Crystal record: Hg2Zn5S6Se (Cm)

The starting structure is that of ZnS (F-43m), with 2/7 of the Zn replaced by Hg and 1/7 of the S replaced by Se in one ordered arrangement.

Method
The geometry is from r2SCAN (our DFT code, 500 eV cutoff) under symmetry constraints. Values from PBEsol (our DFT code) and the machine-learned potential SevenNet-l3i5+D3(BJ) follow a separate relaxation.

Computing times, on virtual CPUs of a shared AMD EPYC server
Method | k-points | One run
r2SCAN (our DFT code) | 7×7×2 | 3 min on 1 CPU
r2SCAN (VASP) | 7×7×2 | not given
PBEsol (our DFT code) | 7×7×2 | 1.7 min on 1 CPU
mBEEF (VASP) | 7×7×2 | not given
r2SCAN+D3(BJ)-ATM (our DFT code) | 7×7×2 | 1.9 min on 2 CPUs
HSE06 (our DFT code) | 3×3×1 | 78 s on 1 CPU
r2SCAN50 (our DFT code) | 3×3×1 | 2.1 min on 1 CPU
HSE06 (VASP) | 3×3×1 | not given
SevenNet-l3i5+D3(BJ) | n/a | under 1 s on 1 CPU
One run is the wall time to compute the 14-atom cell from scratch, at fixed geometry with those k-points, plus any analysis of its bands, orbitals and charges, which differs between methods. Semilocal runs correct the energies, forces and stresses of HSE06 (our DFT code), r2SCAN50 (our DFT code) and HSE06 (VASP) for a coarse k-mesh, and a single run's time leaves them out.

The formation energy's elemental references include the S8 molecule.

Structure
The crystal is monoclinic (Cm). Its primitive cell in extended XYZ format, in Å:
14
Lattice="6.5458 -1.9553 0.0009 6.5458 1.9553 0.0009 -1.1885 0 11.8104" pbc="T T T"
S 4.787 0 3.972
S 8.367 0 5.447
S 11.996 0 7.031
S 2.213 0 8.742
S 6.083 0 10.705
S 1.002 0 2.239
Zn 0.145 0 0.064
Zn 7.078 0 3.467
Zn 10.697 0 5.104
Zn 1.204 0 6.624
Zn 8.282 0 9.948
Se 10.809 0 0.176
Hg 3.514 0 1.778
Hg 4.763 0 8.53

Properties
Property | Method and value
Formation energy (eV/atom) | r2SCAN gives −0.750, PBEsol gives −0.621, SevenNet-l3i5+D3(BJ) gives −0.650
Bulk modulus (GPa) | PBEsol gives 70, SevenNet-l3i5+D3(BJ) gives 68
Shear modulus (GPa) | PBEsol gives 27, SevenNet-l3i5+D3(BJ) gives 22

Stability
At 0 K, PBEsol finds no imaginary vibration at the zone centre.